Relaxed structures: Na2LiRh3O6

One point defect at a time was put into Na2LiRh3O6: Na vacancy; Rh-on-Na antisite; Li interstitial. The perfect cell has 36 atoms. Its lattice was held, and the atoms relaxed.

A neutral Na vacancy in Na2LiRh3O6 (C2/m), 36-atom cell, spin-polarized, relaxed in r2SCAN:
35
Lattice="-3.092 -3.5748 -4.9872 -1.5499 -4.4651 4.9872 -6.197 3.5778 4.9932" pbc="T T T"
O -4.589 -2.687 -3.507
Rh -3.087 -1.782 -2.46
O -3.119 -3.571 -1.455
Na -6.186 -5.351 0.002
Na -3.097 -5.362 0.008
Li -4.423 -2.296 0.002
Li -0.432 -0.012 0.023
O -4.66 0.935 1.446
O -7.759 -4.476 1.457
O -4.638 -4.461 1.512
O -9.295 -1.752 1.466
O -6.178 -1.804 1.459
O -3.12 -1.821 1.477
O -7.758 0.903 1.506
Rh -9.289 -3.569 2.499
Rh -6.189 -3.579 2.505
Rh -3.108 -3.573 2.527
Rh -7.741 -0.888 2.499
Rh -4.645 -0.883 2.464
Rh -1.558 -0.892 2.487
O -6.212 -5.396 3.514
O -3.056 -5.352 3.545
O -7.713 -2.666 3.531
O -1.55 -2.701 3.534
O -4.678 -2.636 3.511
O -6.182 -0.007 3.491
O -3.097 0.01 3.48
Na -7.753 -4.463 4.987
Li -5.99 -2.163 4.968
Na -7.739 0.889 4.997
Na -4.648 0.893 4.983
O -7.751 -0.881 6.497
Rh -7.74 -2.668 7.486
Rh -4.644 -2.686 7.452
O -6.188 -1.783 8.475

A neutral Na vacancy in Na2LiRh3O6 (C2/m), 36-atom cell, spin-polarized, relaxed in PBE:
35
Lattice="-3.1316 -3.621 -5.0364 -1.5701 -4.5226 5.0364 -6.2769 3.624 5.0427" pbc="T T T"
O -4.646 -2.717 -3.529
Rh -3.127 -1.807 -2.479
O -3.158 -3.622 -1.489
Na -6.251 -5.394 0.002
Na -3.14 -5.43 0.011
Li -4.417 -2.217 0.002
Li -0.554 -0.02 0.03
O -7.852 -4.528 1.495
O -9.414 -1.779 1.505
O -6.263 -1.829 1.493
O -3.157 -1.847 1.504
O -4.723 0.945 1.468
O -4.696 -4.524 1.561
O -7.856 0.92 1.551
Rh -6.268 -3.624 2.533
Rh -7.84 -0.899 2.523
Rh -4.706 -0.895 2.483
Rh -1.578 -0.903 2.508
Rh -3.147 -3.619 2.556
O -6.297 -5.463 3.537
O -7.816 -2.701 3.542
O -4.735 -2.666 3.534
O -1.569 -2.727 3.545
O -6.258 -0.003 3.496
O -3.144 0.008 3.48
O -3.095 -5.424 3.573
Na -7.883 -4.521 5.036
Li -6.016 -2.296 5.011
Na -7.824 0.874 5.047
Na -4.706 0.903 5.03
O -7.859 -0.889 6.589
Rh -4.704 -2.72 7.521
Rh -7.839 -2.7 7.56
Rh -6.277 0.005 7.56
O -6.261 -1.811 8.531

A neutral Rh-on-Na antisite in Na2LiRh3O6 (C2/m), 36-atom cell, spin-polarized, relaxed in r2SCAN:
36
Lattice="-3.092 -3.5748 -4.9872 -1.5499 -4.4651 4.9872 -6.197 3.5778 4.9932" pbc="T T T"
O -4.671 -2.716 -3.494
Rh -4.64 -4.471 -2.45
Rh -6.195 -1.781 -2.446
O -3.105 -3.541 -1.46
Li -4.694 -2.766 0.002
Na -7.75 -2.671 0.021
Na -1.566 -2.639 0.003
Rh -3.097 -0.001 0.002
O -7.784 -4.494 1.448
O -4.647 -4.425 1.388
O -7.758 0.87 1.433
O -6.16 -1.778 1.464
O -9.298 -1.745 1.46
O -3.118 -1.747 1.486
O -4.618 0.903 1.501
Rh -4.641 -6.251 2.448
Rh -3.09 -3.574 2.45
Rh -9.288 -3.568 2.499
Rh -6.198 -3.572 2.454
Rh -7.74 -0.887 2.499
Rh -4.646 -0.888 2.544
Rh -6.198 1.784 2.499
O -6.149 -5.357 3.506
O -3.104 -5.331 3.49
O -7.705 -2.665 3.537
O -4.662 -2.721 3.498
O -1.554 -2.732 3.543
O -6.21 -0.024 3.564
O -3.062 0.02 3.604
Li -10.77 -4.453 4.975
Na -7.697 -4.459 4.989
Na -9.28 -1.788 4.976
Na -3.124 -1.828 4.989
Li -6.222 -1.72 5.009
O -7.701 -0.91 6.43
O -6.238 -1.755 8.542

A neutral Rh-on-Na antisite in Na2LiRh3O6 (C2/m), 36-atom cell, spin-polarized, relaxed in PBE:
36
Lattice="-3.1316 -3.621 -5.0364 -1.5701 -4.5226 5.0364 -6.2769 3.624 5.0427" pbc="T T T"
O -4.765 -2.76 -3.511
Rh -4.7 -4.527 -2.47
Rh -6.274 -1.804 -2.453
O -3.143 -3.583 -1.5
Li -4.794 -2.87 0.002
Na -7.851 -2.703 0.027
Na -1.597 -2.652 -0.001
Rh -3.138 -0.001 0.002
O -4.712 -4.477 1.398
O -7.886 -4.556 1.486
O -9.419 -1.77 1.493
O -6.237 -1.796 1.505
O -3.157 -1.74 1.522
O -7.856 0.876 1.455
O -4.656 0.895 1.551
Rh -4.706 -6.333 2.453
Rh -9.408 -3.614 2.523
Rh -6.276 -3.617 2.474
Rh -3.13 -3.619 2.457
Rh -7.841 -0.9 2.523
Rh -6.279 1.806 2.523
Rh -4.705 -0.905 2.587
O -6.204 -5.411 3.519
O -3.172 -5.391 3.489
O -4.713 -2.791 3.515
O -1.576 -2.77 3.554
O -7.805 -2.701 3.554
O -6.296 -0.025 3.592
O -3.095 0.019 3.643
Li -10.836 -4.498 5.013
Na -7.774 -4.515 5.041
Na -3.175 -1.869 5.039
Na -9.397 -1.81 5.02
Li -6.328 -1.672 5.071
O -7.793 -0.926 6.5
O -6.326 -1.773 8.619

A neutral Li interstitial in Na2LiRh3O6 (C2/m), 36-atom cell, relaxed in r2SCAN:
{"group": "C2/m", "cell": {"a": 10.132, "b": 9.284, "c": 8.726, "beta": 114.79}, "sites": [["Li", "4i", 0.0911, 0, 0.6195], ["Li", "4i", 0.1664, 0.5, 0.8179], ["Na", "4h", 0, 0.3311, 0.5], ["Na", "8j", 0.173, 0.1752, 0.8481], ["O", "4i", 0.0128, 0, 0.2487], ["O", "4i", 0.1466, 0.5, 0.0878], ["O", "4i", 0.1887, 0.5, 0.5857], ["O", "8j", 0.011, 0.337, 0.2419], ["O", "8j", 0.1487, 0.1632, 0.0937], ["O", "8j", 0.1857, 0.1627, 0.5826], ["Rh", "2a", 0, 0, 0], ["Rh", "4g", 0, 0.3329, 0], ["Rh", "4i", 0.1596, 0.5, 0.3324], ["Rh", "8j", 0.1634, 0.1674, 0.334]]}

A neutral Li interstitial in Na2LiRh3O6 (C2/m), 36-atom cell, relaxed in PBE:
{"group": "C2/m", "cell": {"a": 10.233, "b": 9.403, "c": 8.83, "beta": 114.68}, "sites": [["Li", "4i", 0.0928, 0, 0.6203], ["Li", "4i", 0.1659, 0.5, 0.8123], ["Na", "4h", 0, 0.3299, 0.5], ["Na", "8j", 0.1737, 0.1756, 0.8492], ["O", "4i", 0.0134, 0, 0.2488], ["O", "4i", 0.1446, 0.5, 0.0892], ["O", "4i", 0.1905, 0.5, 0.5862], ["O", "8j", 0.0121, 0.3368, 0.2416], ["O", "8j", 0.1466, 0.1633, 0.0942], ["O", "8j", 0.1879, 0.1627, 0.5826], ["Rh", "2a", 0, 0, 0], ["Rh", "4g", 0, 0.333, 0], ["Rh", "4i", 0.159, 0.5, 0.3326], ["Rh", "8j", 0.163, 0.1673, 0.334]]}
